Relaxed structures: C6H4F4Br2P2

Hydrostatic pressure was applied to C6H4F4Br2P2. The atoms and the lattice relaxed at each pressure.

C6H4F4Br2P2 (P-1), relaxed in HSE06+D3 (VASP):
{"group": "P-1", "cell": {"a": 6.038, "b": 6.583, "c": 8.485, "alpha": 110.76, "beta": 109.58, "gamma": 91.28}, "sites": [["Br", "2i", 0.1476, 0.1837, 0.858], ["C", "2i", 0.0275, 0.891, 0.0119], ["C", "2i", 0.3293, 0.6055, 0.5897], ["C", "2i", 0.4045, 0.7108, 0.4976], ["F", "2i", 0.0309, 0.2714, 0.152], ["F", "2i", 0.2617, 0.9104, 0.1021], ["H", "2i", 0.2074, 0.681, 0.6541], ["H", "2i", 0.3349, 0.8613, 0.4955], ["P", "2i", 0.4045, 0.3662, 0.6175]]}

C6H4F4Br2P2 (P-1), at 1.5 GPa, relaxed in HSE06+D3 (VASP):
{"group": "P-1", "cell": {"a": 5.782, "b": 6.301, "c": 8.16, "alpha": 111.57, "beta": 110.31, "gamma": 90.51}, "sites": [["Br", "2i", 0.2877, 0.7995, 0.1371], ["C", "2i", 0.0214, 0.1165, 0.9926], ["C", "2i", 0.0859, 0.7227, 0.4922], ["C", "2i", 0.2657, 0.6261, 0.5914], ["F", "2i", 0.1327, 0.2811, 0.1683], ["F", "2i", 0.175, 0.1023, 0.8991], ["H", "2i", 0.1495, 0.8814, 0.4861], ["H", "2i", 0.4558, 0.7166, 0.6568], ["P", "2i", 0.2291, 0.3773, 0.6266]]}

C6H4F4Br2P2 (P-1), at 1.5 GPa, relaxed in rVV10 (our DFT code):
{"group": "P-1", "cell": {"a": 5.743, "b": 6.227, "c": 8.034, "alpha": 111.35, "beta": 110.04, "gamma": 91.81}, "sites": [["Br", "2i", 0.2885, 0.7846, 0.1341], ["C", "2i", 0.0262, 0.1207, 0.9967], ["C", "2i", 0.08, 0.7266, 0.4847], ["C", "2i", 0.2679, 0.6402, 0.5904], ["F", "2i", 0.1426, 0.2846, 0.1804], ["F", "2i", 0.1841, 0.1116, 0.9019], ["H", "2i", 0.1386, 0.8867, 0.4721], ["H", "2i", 0.4586, 0.7402, 0.6548], ["P", "2i", 0.2409, 0.3898, 0.6361]]}

C6H4F4Br2P2 (P-1), at 1.5 GPa, relaxed in r2SCAN+D3(BJ) (our DFT code):
{"group": "P-1", "cell": {"a": 5.659, "b": 6.253, "c": 8.138, "alpha": 67.69, "beta": 70.05, "gamma": 88.73}, "sites": [["Br", "2i", 0.2769, 0.3442, 0.863], ["C", "2i", 0.0299, 0.8783, 0.0019], ["C", "2i", 0.0903, 0.7693, 0.5002], ["C", "2i", 0.27, 0.9626, 0.4048], ["F", "2i", 0.1315, 0.8918, 0.8236], ["F", "2i", 0.1978, 0.8049, 0.0871], ["H", "2i", 0.158, 0.6054, 0.5005], ["H", "2i", 0.4623, 0.9348, 0.337], ["P", "2i", 0.2302, 0.2471, 0.3773]]}

C6H4F4Br2P2 (P-1), at 1.5 GPa, relaxed in LDA (CP2K):
{"group": "P-1", "cell": {"a": 5.636, "b": 6.083, "c": 7.836, "alpha": 111.93, "beta": 109.71, "gamma": 91.76}, "sites": [["Br", "2i", 0.291, 0.7845, 0.1351], ["C", "2i", 0.0278, 0.122, 0.9976], ["C", "2i", 0.0825, 0.7297, 0.4861], ["C", "2i", 0.2702, 0.6416, 0.5937], ["F", "2i", 0.1426, 0.2888, 0.1839], ["F", "2i", 0.1858, 0.1118, 0.901], ["H", "2i", 0.1442, 0.8941, 0.4741], ["H", "2i", 0.4649, 0.7448, 0.6618], ["P", "2i", 0.2394, 0.3883, 0.6382]]}

C6H4F4Br2P2 (P-1), at 3 GPa, relaxed in HSE06+D3 (VASP):
{"group": "P-1", "cell": {"a": 5.649, "b": 6.159, "c": 7.922, "alpha": 111.61, "beta": 109.56, "gamma": 91.54}, "sites": [["Br", "2i", 0.2867, 0.7907, 0.1342], ["C", "2i", 0.0245, 0.1202, 0.9947], ["C", "2i", 0.0827, 0.7282, 0.489], ["C", "2i", 0.2689, 0.6364, 0.5919], ["F", "2i", 0.1398, 0.2859, 0.1767], ["F", "2i", 0.1827, 0.1083, 0.8988], ["H", "2i", 0.1449, 0.8907, 0.4805], ["H", "2i", 0.461, 0.7348, 0.6575], ["P", "2i", 0.2374, 0.3834, 0.6314]]}

C6H4F4Br2P2 (P-1), at 3 GPa, relaxed in rVV10 (our DFT code):
{"group": "P-1", "cell": {"a": 5.627, "b": 6.126, "c": 7.857, "alpha": 111.69, "beta": 109.3, "gamma": 92.45}, "sites": [["Br", "2i", 0.2874, 0.7793, 0.1331], ["C", "2i", 0.0286, 0.1232, 0.9981], ["C", "2i", 0.0806, 0.7316, 0.4853], ["C", "2i", 0.2716, 0.6461, 0.5922], ["F", "2i", 0.1466, 0.2892, 0.1865], ["F", "2i", 0.1921, 0.1147, 0.9021], ["H", "2i", 0.1409, 0.8951, 0.4732], ["H", "2i", 0.4648, 0.7508, 0.6575], ["P", "2i", 0.245, 0.3912, 0.6378]]}

C6H4F4Br2P2 (P-1), at 3 GPa, relaxed in r2SCAN+D3(BJ) (our DFT code):
{"group": "P-1", "cell": {"a": 5.549, "b": 6.135, "c": 7.925, "alpha": 67.46, "beta": 69.93, "gamma": 88.02}, "sites": [["Br", "2i", 0.2771, 0.3501, 0.8638], ["C", "2i", 0.0322, 0.8768, 0.0006], ["C", "2i", 0.0893, 0.7633, 0.5013], ["C", "2i", 0.2734, 0.9572, 0.4026], ["F", "2i", 0.1369, 0.894, 0.8165], ["F", "2i", 0.2042, 0.8002, 0.0877], ["H", "2i", 0.1576, 0.5952, 0.5022], ["H", "2i", 0.4681, 0.925, 0.3333], ["P", "2i", 0.2361, 0.248, 0.373]]}

C6H4F4Br2P2 (P-1), at 3 GPa, relaxed in LDA (CP2K):
{"group": "P-1", "cell": {"a": 5.531, "b": 5.984, "c": 7.665, "alpha": 111.78, "beta": 109.1, "gamma": 92.85}, "sites": [["Br", "2i", 0.2862, 0.7744, 0.1305], ["C", "2i", 0.0321, 0.1256, 0.001], ["C", "2i", 0.0783, 0.7332, 0.4819], ["C", "2i", 0.2724, 0.6516, 0.5932], ["F", "2i", 0.1496, 0.2899, 0.193], ["F", "2i", 0.1961, 0.1193, 0.9044], ["H", "2i", 0.1379, 0.9, 0.4667], ["H", "2i", 0.4686, 0.7626, 0.6606], ["P", "2i", 0.2479, 0.3965, 0.6432]]}

C6H4F4Br2P2 (P-1), at 4.5 GPa, relaxed in HSE06+D3 (VASP):
{"group": "P-1", "cell": {"a": 5.559, "b": 6.062, "c": 7.757, "alpha": 111.64, "beta": 109.1, "gamma": 92.26}, "sites": [["Br", "2i", 0.2857, 0.7844, 0.1321], ["C", "2i", 0.0268, 0.1228, 0.9963], ["C", "2i", 0.0806, 0.7317, 0.4866], ["C", "2i", 0.2713, 0.6433, 0.5923], ["F", "2i", 0.1451, 0.2891, 0.1829], ["F", "2i", 0.1885, 0.1122, 0.8987], ["H", "2i", 0.1423, 0.8968, 0.4766], ["H", "2i", 0.465, 0.7472, 0.6579], ["P", "2i", 0.2432, 0.3878, 0.6351]]}

C6H4F4Br2P2 (P-1), at 4.5 GPa, relaxed in rVV10 (our DFT code):
{"group": "P-1", "cell": {"a": 5.555, "b": 6.053, "c": 7.713, "alpha": 111.8, "beta": 108.94, "gamma": 92.99}, "sites": [["Br", "2i", 0.287, 0.7754, 0.1325], ["C", "2i", 0.0302, 0.1249, 0.999], ["C", "2i", 0.0803, 0.7348, 0.4849], ["C", "2i", 0.2739, 0.651, 0.5936], ["F", "2i", 0.1501, 0.2922, 0.1914], ["F", "2i", 0.1967, 0.1174, 0.9017], ["H", "2i", 0.1412, 0.9007, 0.4728], ["H", "2i", 0.4687, 0.7594, 0.6596], ["P", "2i", 0.2486, 0.3932, 0.6401]]}

C6H4F4Br2P2 (P-1), at 4.5 GPa, relaxed in r2SCAN+D3(BJ) (our DFT code):
{"group": "P-1", "cell": {"a": 5.472, "b": 6.056, "c": 7.77, "alpha": 67.32, "beta": 69.81, "gamma": 87.61}, "sites": [["Br", "2i", 0.2774, 0.3545, 0.8633], ["C", "2i", 0.0336, 0.8758, 0.9996], ["C", "2i", 0.0893, 0.7599, 0.5009], ["C", "2i", 0.2761, 0.9548, 0.4001], ["F", "2i", 0.1398, 0.8956, 0.8112], ["F", "2i", 0.2096, 0.7977, 0.0873], ["H", "2i", 0.1587, 0.5896, 0.5014], ["H", "2i", 0.4725, 0.9203, 0.3291], ["P", "2i", 0.2398, 0.2492, 0.3701]]}

C6H4F4Br2P2 (P-1), at 4.5 GPa, relaxed in LDA (CP2K):
{"group": "P-1", "cell": {"a": 5.457, "b": 5.917, "c": 7.533, "alpha": 111.91, "beta": 108.57, "gamma": 93.36}, "sites": [["Br", "2i", 0.2857, 0.7703, 0.1291], ["C", "2i", 0.0336, 0.127, 0.0014], ["C", "2i", 0.0776, 0.7358, 0.4808], ["C", "2i", 0.2745, 0.656, 0.5935], ["F", "2i", 0.1541, 0.293, 0.1966], ["F", "2i", 0.1994, 0.12, 0.9019], ["H", "2i", 0.1376, 0.9046, 0.4649], ["H", "2i", 0.472, 0.7707, 0.6607], ["P", "2i", 0.2516, 0.3988, 0.6451]]}
